Relaxed structures: Cd5SSe4

One point defect at a time was put into Cd5SSe4: S-on-Se antisite (site 2 of 2); Cd vacancy (next to 4 Se); Li interstitial. The perfect cell has 30 atoms. Its lattice was held, and the atoms relaxed.

A neutral S-on-Se antisite (site 2 of 2) in Cd5SSe4 (Imm2), 30-atom cell, relaxed in r2SCAN:
30
Lattice="-4.3008 0 -6.0766 -8.6016 0 6.0766 -2.1504 10.7577 -3.0383" pbc="T T T"
Se -6.446 8.632 -7.604
Cd -8.6 8.692 -6.056
Cd -4.312 4.384 -6.007
Cd -4.31 8.615 -6.01
Se -4.297 2.135 -4.567
Se -8.586 6.494 -4.552
S -4.302 6.492 -4.555
S -4.297 10.729 -4.552
S -12.902 10.751 -4.553
S -8.606 10.755 -4.546
Cd -2.219 6.45 -3.058
Cd -6.385 6.451 -3.062
Cd -10.759 10.752 -3.132
Cd -6.448 2.062 -3.013
Cd -2.146 2.056 -3.003
Cd -10.75 6.45 -3.01
Se -10.769 4.275 -1.5
Se -6.44 4.278 -1.537
Se -2.144 4.281 -1.522
Se -10.768 8.641 -1.508
Se -6.441 8.636 -1.543
Cd -4.299 0.003 -0.104
Cd -8.593 4.319 0.017
Cd -4.298 4.308 0.026
Cd -8.594 8.683 0.012
Se -8.601 2.115 1.51
Se -4.306 2.11 1.519
Se -8.617 6.495 1.526
Cd -6.46 2.073 3.076
Cd -8.596 0.006 5.984

A neutral S-on-Se antisite (site 2 of 2) in Cd5SSe4 (Imm2), 30-atom cell, relaxed in PBE:
30
Lattice="-4.3427 0 -6.137 -8.6854 0 6.137 -2.1714 10.862 -3.0685" pbc="T T T"
Se -6.509 8.715 -7.679
Cd -4.353 4.428 -6.069
Cd -4.351 8.7 -6.068
Cd -8.683 8.778 -6.115
Se -4.339 2.157 -4.611
Se -8.669 6.557 -4.598
S -4.344 6.555 -4.601
S -4.339 10.833 -4.597
S -13.028 10.855 -4.599
S -8.69 10.859 -4.592
Cd -10.864 10.857 -3.162
Cd -6.446 6.514 -3.095
Cd -2.242 6.513 -3.091
Cd -6.511 2.08 -3.042
Cd -2.167 2.074 -3.032
Cd -10.854 6.513 -3.041
Se -6.503 4.321 -1.553
Se -6.504 8.719 -1.557
Se -10.873 4.316 -1.516
Se -2.165 4.323 -1.538
Se -10.872 8.724 -1.523
Cd -4.341 0.002 -0.102
Cd -8.677 4.361 0.015
Cd -4.34 4.35 0.024
Cd -8.679 8.769 0.015
Se -8.685 2.136 1.526
Se -4.347 2.131 1.534
Se -8.701 6.557 1.541
Cd -6.522 2.09 3.106
Cd -8.68 0.005 6.045

A neutral Cd vacancy (next to 4 Se) in Cd5SSe4 (Imm2), 30-atom cell, relaxed in r2SCAN:
29
Lattice="-4.3008 0 -6.0766 -8.6016 0 6.0766 -2.1504 10.7577 -3.0383" pbc="T T T"
Se -6.459 8.627 -7.582
Cd -8.616 8.62 -5.983
Se -4.295 2.133 -4.585
Se -4.302 6.492 -4.566
S -4.294 10.743 -4.572
S -8.609 10.755 -4.548
Se -8.737 6.492 -4.439
Cd -10.753 10.662 -3.068
Cd -6.454 10.739 -3.142
Cd -6.459 2.078 -3.008
Cd -2.142 2.08 -3.014
Cd -6.515 6.454 -3.044
Se -10.731 4.457 -1.644
Se -10.737 8.449 -1.639
Se -6.452 4.277 -1.501
Se -2.161 4.29 -1.502
Se -6.455 8.638 -1.506
Cd -12.82 4.327 -0.053
Cd -8.677 4.375 0.02
Cd -8.682 8.627 0.02
Cd -12.818 8.683 -0.048
Cd -4.316 4.375 0.1
Se -8.586 2.119 1.5
Se -4.315 2.109 1.517
S -8.597 10.746 1.515
Se -8.471 6.491 1.591
Cd -10.747 10.744 2.938
Cd -10.687 6.456 3.002
Cd -6.45 2.152 3.157

A neutral Cd vacancy (next to 4 Se) in Cd5SSe4 (Imm2), 30-atom cell, relaxed in PBE:
29
Lattice="-4.3427 0 -6.137 -8.6854 0 6.137 -2.1714 10.862 -3.0685" pbc="T T T"
Se -6.517 8.709 -7.663
Cd -8.695 8.708 -6.049
Se -4.34 2.149 -4.624
Se -4.343 6.554 -4.619
S -8.692 10.857 -4.592
S -4.337 10.851 -4.613
Se -8.808 6.555 -4.497
Cd -6.519 10.845 -3.167
Cd -6.575 6.517 -3.079
Cd -10.857 10.77 -3.093
Cd -6.525 2.095 -3.031
Cd -2.162 2.096 -3.043
Se -10.84 4.487 -1.654
Se -10.846 8.541 -1.65
Se -6.516 4.321 -1.517
Se -2.177 4.332 -1.524
Se -6.518 8.72 -1.521
Cd -12.948 4.359 -0.049
Cd -8.765 4.411 0.019
Cd -8.77 8.719 0.02
Cd -12.945 8.777 -0.044
Cd -4.352 4.417 0.092
Se -8.669 2.142 1.521
Se -4.357 2.134 1.534
S -8.681 10.849 1.535
Se -8.564 6.555 1.594
Cd -10.795 6.519 3.024
Cd -10.852 10.849 2.968
Cd -6.513 2.165 3.194

A neutral Li interstitial in Cd5SSe4 (Imm2), 30-atom cell, relaxed in r2SCAN:
31
Lattice="-4.3008 0 -6.0766 -8.6016 0 6.0766 -2.1504 10.7577 -3.0383" pbc="T T T"
Se -6.458 8.693 -7.585
Cd -4.306 8.7 -6.063
Cd -8.608 8.725 -6.043
Cd -4.296 4.309 -5.942
Se -4.314 2.081 -4.568
Se -8.572 6.501 -4.592
Se -4.318 6.522 -4.556
S -12.885 10.739 -4.521
S -4.312 10.729 -4.532
Cd -6.462 10.725 -3.138
Cd -10.738 10.755 -3.131
Cd -6.456 2.037 -3.017
Cd -2.22 1.99 -2.996
Cd -10.675 6.543 -3.027
Cd -6.459 6.476 -3.004
Cd -2.226 6.533 -2.978
Se -10.812 4.265 -1.581
Se -6.418 4.26 -1.566
S -6.459 0.01 -1.489
Se -2.108 4.265 -1.543
Se -6.459 8.642 -1.498
Se -10.735 8.676 -1.49
Cd -8.585 4.305 -0.107
Cd -4.311 4.307 0.031
Cd -8.586 8.685 0.054
Se -4.274 2.102 1.48
Se -8.615 2.164 1.536
Se -8.617 6.423 1.547
Cd -10.757 10.756 2.907
Cd -6.38 1.979 3.039
Li -8.62 4.285 3.02

A neutral Li interstitial in Cd5SSe4 (Imm2), 30-atom cell, relaxed in PBE:
31
Lattice="-4.3427 0 -6.137 -8.6854 0 6.137 -2.1714 10.862 -3.0685" pbc="T T T"
Se -6.52 8.771 -7.663
Cd -8.691 8.807 -6.105
Cd -4.35 8.785 -6.12
Cd -4.339 4.35 -6.007
Se -4.355 2.103 -4.611
Se -8.657 6.565 -4.633
Se -4.359 6.582 -4.601
S -13.014 10.846 -4.571
S -4.352 10.837 -4.581
Cd -6.523 10.834 -3.17
Cd -10.843 10.851 -3.171
Cd -10.783 6.599 -3.058
Cd -2.237 2.013 -3.026
Cd -6.518 2.057 -3.045
Cd -6.52 6.536 -3.036
Cd -2.243 6.59 -3.013
Se -10.914 4.308 -1.591
Se -6.485 4.302 -1.579
Se -2.13 4.306 -1.556
S -6.519 0.008 -1.508
Se -6.519 8.726 -1.518
Se -10.844 8.757 -1.509
Cd -8.664 4.347 -0.093
Cd -4.361 4.348 0.038
Cd -8.67 8.781 0.042
Se -4.317 2.121 1.499
Se -8.697 2.18 1.553
Se -8.699 6.491 1.561
Cd -10.863 10.86 2.941
Cd -6.445 2.005 3.073
Li -8.703 4.328 3.052
